Ru2NiAl4 (R-3m)

This crystal was built from Ir2RhAl4 (R-3m) by replacing Ir by Ru, then replacing Rh by Ni.

How was it computed?
Our DFT code relaxed the cell in r2SCAN, with our DFT code's soft PAW datasets, plane waves to 500 eV, Gaussian smearing of 0.1 eV. A copy was also relaxed with the hybrid HSE06 (our DFT code), PBEsol (our DFT code) and the machine-learned potential MACE-MPA-0.

Computing times, on virtual CPUs of a shared AMD EPYC server
Method | k-points | One run
r2SCAN (our DFT code) | 10×10×10 | 58 s on 1 CPU
PBEsol (our DFT code) | 10×10×10 | 36 s on 1 CPU
LAK (VASP) | 10×10×10 | not given
HSE06 (our DFT code) | 8×8×8 | 34 s on 6 CPUs
MACE-MPA-0 | n/a | under 1 s on 1 CPU
One run is the wall time to compute the 7-atom cell from scratch, at fixed geometry with those k-points, plus any analysis of its bands, orbitals and charges, which differs between methods.

The properties listed below are for a state with no moment on Ni. HSE06 tends to make a metal's bands too wide and its moments too large, so a GGA is often nearer to measurement. The density of states is a broadened average over interpolated bands, and can be 20% or more from the value at the Fermi level itself.

What does the calculation predict?
Property | r2SCAN | HSE06 | PBEsol | MACE-MPA-0
Formation energy (eV/atom) | −0.569 | −0.643 | −0.511 | −0.561
Volume per atom (Å³) | 14.17 | 13.89 | 14.10 | 14.38
Bulk modulus (GPa) | 166 | 161 | 164 | 163
Density of states at E_F (states/eV per atom) | 0.44 | 0.25 | 0.45 | n/a
Shear modulus (GPa) | 62 | n/a | 60 | 72
Debye temperature from elasticity (K) | 438 | n/a | 431 | 472
Highest phonon at Γ (cm⁻¹) | n/a | 386 | 367 | 349

It has no band gap in r2SCAN, and the states at the Fermi level are mainly Ru d and Al p. It has none in HSE06 either.

What is known of its stability?
At 0 K, PBEsol finds no imaginary vibration at the zone centre.

Where are the atoms?
Trigonal, R-3m (No. 166, hexagonal axes), with a = 4.168 Å, c = 19.773 Å
Al 6c (0, 0, 0.1292), 6c (0, 0, 0.3840)
Ni 3a (0, 0, 0)
Ru 6c (0, 0, 0.2564)